Computed properties of In4Al3P4Bi3 (R3m)

This crystal was derived from In4Al3P4Sb3 (R3m; itself made from InP by substitution) by replacing Sb by Bi.

r2SCAN: meta-GGA DFT, gave the structure
PBEsol: plane-wave DFT, relaxed for itself
PET-MAD-S 1.6: machine-learned potential, relaxed for itself

Computing times, on virtual CPUs of a shared AMD EPYC server
Method | k-points | One run
r2SCAN | 7×7×7 | 2.3 min on 2 CPUs
PBEsol | 7×7×7 | 2.8 min on 1 CPU
HSE06 | 4×4×4 | 86 s on 4 CPUs
PET-MAD-S 1.6 | n/a | under 1 s on 1 CPU
One run is the wall time to compute the 14-atom cell from scratch, at fixed geometry with those k-points, plus any analysis of its bands, orbitals and charges, which differs between methods.

The formation energy's elemental references include orthorhombic P.

Property | r2SCAN | PBEsol | PET-MAD-S 1.6
Formation energy (eV/atom) | −0.207 | −0.068 | −0.206
Volume per atom (Å³) | 28.28 | 27.94 | 28.22
Bulk modulus (GPa) | n/a | 53 | 54
Shear modulus (GPa) | n/a | 23 | 25
Debye temperature from elasticity (K) | n/a | 224 | 236
Highest TO phonon at Γ (cm⁻¹) | 429 | 419 | 439

It has no band gap in r2SCAN.

At 0 K, r2SCAN finds no imaginary vibration at the zone centre.

The crystal is trigonal (R3m). Its primitive cell in POSCAR format:
In4Al3P4Bi3
1.0
4.2997 0 0
-2.1499 -3.7237 0
0 2.4824 -24.7304
Al P In Bi
3 4 4 3
Direct
0.9972 0.9944 0.9916
0.4259 0.8518 0.2778
0.5783 0.1565 0.7348
0.0291 0.0582 0.0873
0.1813 0.3626 0.5439
0.61 0.2201 0.8301
0.3222 0.6445 0.9667
0.7063 0.4126 0.1189
0.1471 0.2942 0.4413
0.8588 0.7177 0.5765
0.2875 0.575 0.8625
0.7456 0.4912 0.2368
0.4628 0.9255 0.3883
0.8978 0.7957 0.6935